Relaxed structures: YSc2N3

In YSc2N3 at 6 GPa, every Y atom was replaced by Al or In. Each began in the structure of YSc2N3, and the atoms and the lattice relaxed at 6 GPa within its symmetry.

AlSc2N3 (Immm), at 6 GPa, relaxed in PBE (VASP):
{"group": "Immm", "cell": {"a": 3.059, "b": 4.42, "c": 9.158}, "sites": [["Al", "2a", 0, 0, 0], ["N", "2d", 0, 0.5, 0], ["N", "4j", 0, 0.5, 0.3448], ["Sc", "4i", 0, 0, 0.3335]]}

InSc2N3 (Immm), at 6 GPa, relaxed in PBE (VASP):
{"group": "Immm", "cell": {"a": 3.221, "b": 4.542, "c": 9.587}, "sites": [["In", "2a", 0, 0, 0], ["N", "2d", 0, 0.5, 0], ["N", "4j", 0, 0.5, 0.3241], ["Sc", "4i", 0, 0, 0.3329]]}
